Orthorhombic Pt3Zn3AlIn from first principles

This crystal was derived from Pt3Zn3GaSn (Amm2; itself made from Cu3Sn by substitution) by replacing Ga by Al, then replacing Sn by In.

PBE: plane-wave DFT (VASP), gave the structure
MACE-MPA-0: machine-learned potential, relaxed for itself

Computing times, on virtual CPUs of a shared server
Method | k-points | One run
PBE (VASP) | 8×6×6 | 3 min on 1 CPU
MACE-MPA-0 | n/a | under 1 s on 1 CPU
One run is the wall time to compute the 8-atom cell from scratch, at fixed geometry with those k-points, plus any analysis of its bands, orbitals and charges, which differs between methods.

The density of states is a broadened average over interpolated bands, and can be 20% or more from the value at the Fermi level itself.

The crystal is orthorhombic (Amm2). Its primitive cell in extended XYZ format, in Å:
8
Lattice="4.1435 0 0 0 3.6824 4.1443 0 -3.6824 4.1443" pbc="T T T"
Zn 2.072 -1.941 3.103
Zn 0 0 7.597
Zn 2.072 1.941 3.103
Al 2.072 0 5.174
In 0 0 2.781
Pt 0 -1.456 5.229
Pt 2.072 0 0.94
Pt 0 1.456 5.229

At 0 K, MACE-MPA-0 finds a vibration that is very soft or unstable.

Property | PBE | MACE-MPA-0
Formation energy (eV/atom) | −0.439 | −0.450
Volume per atom (Å³) | 15.81 | 15.66
Bulk modulus (GPa) | n/a | 126
Density of states at E_F (states/eV per atom) | 0.29 | n/a

It has no band gap in PBE. Local-orbital PBE in the program CP2K has no result, as it failed a test of convergence.